Relaxed structures: RhPt2ZnO6

In RhPt2ZnO6, one Pt atom in 6 was replaced by Cu, Pd or Au. All runs used one cell of 30 atoms, in which the atoms and the lattice relaxed.

Cu substituting for Pt in RhPt2ZnO6 (Cmmm), 1 in 6, spin-polarized, relaxed in r2SCAN:
30
Lattice="-3.5362 4.9973 3.108 -3.5698 -5.0169 3.1013 7.1005 0.0258 3.0983" pbc="T T T"
Pt -1.791 -2.518 1.575
O -0.02 -1.49 1.558
O -0.018 1.447 1.573
Pt -1.769 2.482 1.557
Zn -3.503 -4.97 3.128
O -1.421 -3.707 3.12
O -2.2 -1.36 3.134
O 2.099 -1.268 3.089
Rh -3.544 -0.03 3.116
Zn -0.002 0.002 3.103
Rh 3.54 0.034 3.089
O -2.102 1.272 3.116
O 2.196 1.364 3.071
O -1.457 3.719 3.103
Pt 1.765 -2.478 4.648
O 0.014 -1.443 4.632
O 0.016 1.494 4.648
Pt 1.787 2.522 4.63
Cu -1.787 -2.506 4.653
Pt -1.77 2.501 4.657
O 1.435 -3.707 6.19
O -2.152 -1.306 6.186
O 2.092 -1.28 6.214
Rh -3.555 -0.008 6.207
Zn -0.07 -0.043 6.178
O -2.083 1.283 6.21
O 2.167 1.332 6.207
O 1.394 3.696 6.204
O -0.02 -1.461 7.758
O 0.011 1.472 7.755

Cu substituting for Pt in RhPt2ZnO6 (Cmmm), 1 in 6, spin-polarized, relaxed in PBEsol (doubtful):
30
Lattice="-3.5099 4.9601 3.0989 -3.5565 -4.9958 3.1033 7.0657 0.0315 3.1001" pbc="T T T"
Pt -1.772 -2.502 1.575
O -0.019 -1.475 1.554
O 0.012 1.478 1.564
Pt -1.753 2.468 1.553
Zn -3.48 -4.943 3.126
O -1.42 -3.703 3.104
O -2.148 -1.333 3.127
O 2.058 -1.245 3.095
Rh -3.521 -0.049 3.103
Zn 0 -0.001 3.101
Rh 3.521 0.046 3.099
O -2.059 1.242 3.107
O 2.148 1.33 3.074
O -1.462 3.706 3.102
Pt 1.753 -2.471 4.649
O -0.012 -1.481 4.638
O 0.019 1.472 4.647
Pt 1.772 2.499 4.626
Cu -1.779 -2.499 4.652
Pt -1.755 2.479 4.65
O 1.451 -3.707 6.196
O -2.137 -1.296 6.201
O 2.057 -1.26 6.209
Zn -0.077 -0.056 6.179
Rh -3.534 -0.019 6.202
O -2.048 1.251 6.199
O 2.183 1.332 6.198
O 1.372 3.657 6.203
O 0.024 1.461 7.744
O -0.025 -1.468 7.759

Pd substituting for Pt in RhPt2ZnO6 (Cmmm), 1 in 6, spin-polarized, relaxed in r2SCAN:
30
Lattice="-3.5447 5.0043 3.1166 -3.5574 -5.0149 3.1193 7.1031 0.0081 3.119" pbc="T T T"
Pt -1.784 -2.503 1.567
O -0.006 -1.485 1.57
O -0.013 1.479 1.571
O -1.482 -3.744 3.108
O -2.118 -1.286 3.122
O 2.109 -1.285 3.108
Zn 0 -0.001 3.118
Rh 3.557 0.013 3.086
O -2.109 1.284 3.129
O 2.118 1.285 3.115
O -1.486 3.73 3.115
Rh -3.557 -0.015 3.151
Pd -1.778 -2.508 4.678
Pt 1.782 -2.495 4.674
O 0.014 -1.48 4.665
O 0.006 1.483 4.667
Pt -1.772 2.501 4.677
Pt 1.785 2.501 4.669
Pt 5.322 2.502 4.681
O 1.445 -3.712 6.223
O -2.074 -1.273 6.248
Zn -6.986 0.005 6.244
Rh -3.551 -0.006 6.236
Zn -0.116 -0.017 6.229
O -2.058 1.273 6.238
O 2.122 1.302 6.247
O 1.437 3.708 6.225
O 2.101 -1.296 6.252
O -0.006 -1.491 7.799
O 0.008 1.487 7.793

Pd substituting for Pt in RhPt2ZnO6 (Cmmm), 1 in 6, spin-polarized, relaxed in PBEsol:
30
Lattice="-3.5249 4.9861 3.1178 -3.5356 -4.9942 3.1187 7.0606 0.0073 3.1184" pbc="T T T"
Pt -1.768 -2.497 1.564
O -0.004 -1.48 1.561
O -0.009 1.473 1.564
Pt -1.764 2.488 1.56
Zn -3.499 -4.981 3.125
O -1.454 -3.723 3.11
O -2.09 -1.277 3.113
O 2.08 -1.276 3.113
Rh -3.528 -0.013 3.127
Zn 0 0 3.118
Rh 3.528 0.013 3.11
O -2.08 1.276 3.123
O 2.09 1.277 3.123
O -1.458 3.711 3.118
Pd -1.768 -2.497 4.678
Pt 1.764 -2.489 4.676
O 0.009 -1.474 4.673
O 0.004 1.479 4.676
Pt -1.762 2.493 4.677
Pt 1.768 2.496 4.672
O 1.446 -3.706 6.232
O -2.082 -1.271 6.245
O 2.079 -1.281 6.242
Rh -3.53 -0.004 6.236
Zn -0.037 -0.014 6.23
O -2.067 1.274 6.236
O 2.097 1.288 6.238
O 1.439 3.705 6.234
O -0.005 -1.479 7.798
O 0.005 1.478 7.793

Au substituting for Pt in RhPt2ZnO6 (Cmmm), 1 in 6, spin-polarized, relaxed in r2SCAN:
30
Lattice="-3.5446 5.0024 3.1332 -3.5583 -5.0213 3.1478 7.1037 0.005 3.1416" pbc="T T T"
O 0 -1.498 1.568
O -0.008 1.478 1.564
O -1.472 -3.763 3.085
O -2.068 -1.25 3.076
Zn 0 -0.005 3.141
O -2.067 1.283 3.131
O -1.483 3.726 3.145
O 2.068 -1.292 3.151
Rh 3.546 0.009 3.183
O 2.069 1.241 3.206
Pt -5.329 -2.514 4.716
Au -1.779 -2.515 4.715
Pt 1.771 -2.517 4.714
O 0.009 -1.487 4.717
O 0.001 1.488 4.714
Pt -1.772 2.497 4.708
Pt 1.77 2.501 4.725
Rh 3.558 -0.013 6.241
O 1.479 -3.737 6.295
O -2.086 -1.267 6.345
O 2.067 -1.288 6.276
Rh -3.551 -0.014 6.281
Zn 0.014 0.008 6.291
O -2.061 1.267 6.27
O 2.081 1.269 6.272
O 1.478 3.729 6.285
Zn 3.546 4.99 6.265
O 0.005 1.485 7.847
Pt 1.79 2.497 7.832
O -0.003 -1.508 7.857

Au substituting for Pt in RhPt2ZnO6 (Cmmm), 1 in 6, spin-polarized, relaxed in PBEsol:
30
Lattice="-3.5265 4.9875 3.1374 -3.535 -5.0005 3.1484 7.0634 0.0025 3.1451" pbc="T T T"
O 0.001 -1.486 1.567
O -0.013 1.464 1.566
Pt -1.764 2.495 1.571
O -1.458 -3.749 3.079
O 2.063 -1.286 3.146
O -2.061 -1.241 3.078
Zn 0.001 -0.003 3.144
O -2.062 1.279 3.141
O -1.469 3.711 3.147
Rh 3.526 0.008 3.162
O 2.063 1.234 3.209
Au -1.767 -2.504 4.718
Pt 1.765 -2.502 4.717
O 0.015 -1.471 4.721
O 0 1.479 4.72
Pt -1.763 2.49 4.712
Pt 1.763 2.489 4.731
O 1.466 -3.72 6.293
O 2.064 -1.285 6.288
Rh -3.53 -0.01 6.287
Zn 0.009 0.007 6.297
Rh 3.539 -0.013 6.27
O -2.056 1.27 6.278
O 2.077 1.266 6.286
O 1.461 3.717 6.284
Zn 3.529 4.976 6.273
O -2.076 -1.259 6.357
Pt 1.775 2.494 7.839
O 0 -1.497 7.865
O 0.003 1.48 7.853
